Relaxed structures: LuPO4

In LuPO4, one Lu atom in 6 was replaced by Ti, Sr or Y. All runs used one cell of 36 atoms, in which the atoms and the lattice relaxed.

Ti substituting for Lu in LuPO4 (I41/amd), 1 in 6, spin-polarized, relaxed in PBEsol (VASP):
{"group": "I-4m2", "cell": {"a": 6.766, "c": 17.687}, "sites": [["Lu", "2c", 0, 0.5, 0.25], ["Lu", "4e", 0, 0, 0.3325], ["Lu", "4f", 0, 0.5, 0.5812], ["O", "8i", 0, 0.1735, 0.8949], ["O", "8i", 0, 0.177, 0.2176], ["O", "8i", 0, 0.1774, 0.5549], ["O", "8i", 0, 0.32, 0.0293], ["O", "8i", 0, 0.3219, 0.3614], ["O", "8i", 0, 0.3225, 0.6951], ["P", "2b", 0, 0, 0.5], ["P", "2d", 0, 0.5, 0.75], ["P", "4e", 0, 0, 0.1625], ["P", "4f", 0, 0.5, 0.0834], ["Ti", "2a", 0, 0, 0]]}

Sr substituting for Lu in LuPO4 (I41/amd), 1 in 6, spin-polarized, relaxed in PBEsol (VASP):
{"group": "I-4m2", "cell": {"a": 6.865, "c": 18.033}, "sites": [["Lu", "2c", 0, 0.5, 0.25], ["Lu", "4e", 0, 0, 0.3344], ["Lu", "4f", 0, 0.5, 0.5829], ["O", "8i", 0, 0.1758, 0.5543], ["O", "8i", 0, 0.1765, 0.2246], ["O", "8i", 0, 0.1819, 0.8795], ["O", "8i", 0, 0.3238, 0.6959], ["O", "8i", 0, 0.3243, 0.3607], ["O", "8i", 0, 0.3299, 0.03], ["P", "2b", 0, 0, 0.5], ["P", "2d", 0, 0.5, 0.75], ["P", "4e", 0, 0, 0.1705], ["P", "4f", 0, 0.5, 0.0851], ["Sr", "2a", 0, 0, 0]]}

Y substituting for Lu in LuPO4 (I41/amd), 1 in 6, relaxed in PBEsol (VASP):
{"group": "I-4m2", "cell": {"a": 6.809, "c": 17.879}, "sites": [["Lu", "2c", 0, 0.5, 0.25], ["Lu", "4e", 0, 0, 0.3335], ["Lu", "4f", 0, 0.5, 0.5836], ["O", "8i", 0, 0.1771, 0.5544], ["O", "8i", 0, 0.1772, 0.2218], ["O", "8i", 0, 0.1777, 0.8865], ["O", "8i", 0, 0.323, 0.6956], ["O", "8i", 0, 0.323, 0.3621], ["O", "8i", 0, 0.3239, 0.029], ["P", "2b", 0, 0, 0.5], ["P", "2d", 0, 0.5, 0.75], ["P", "4e", 0, 0, 0.1675], ["P", "4f", 0, 0.5, 0.0836], ["Y", "2a", 0, 0, 0]]}

Y substituting for Lu in LuPO4 (I41/amd), 1 in 6, relaxed in PBE (CP2K):
{"group": "I-4m2", "cell": {"a": 6.905, "c": 18.016}, "sites": [["Lu", "2c", 0, 0.5, 0.25], ["Lu", "4e", 0, 0, 0.3334], ["Lu", "4f", 0, 0.5, 0.5835], ["O", "8i", 0, 0.1752, 0.5547], ["O", "8i", 0, 0.1754, 0.2221], ["O", "8i", 0, 0.1759, 0.8866], ["O", "8i", 0, 0.3248, 0.6953], ["O", "8i", 0, 0.3249, 0.3619], ["O", "8i", 0, 0.3257, 0.0287], ["P", "2b", 0, 0, 0.5], ["P", "2d", 0, 0.5, 0.75], ["P", "4e", 0, 0, 0.1676], ["P", "4f", 0, 0.5, 0.0836], ["Y", "2a", 0, 0, 0]]}
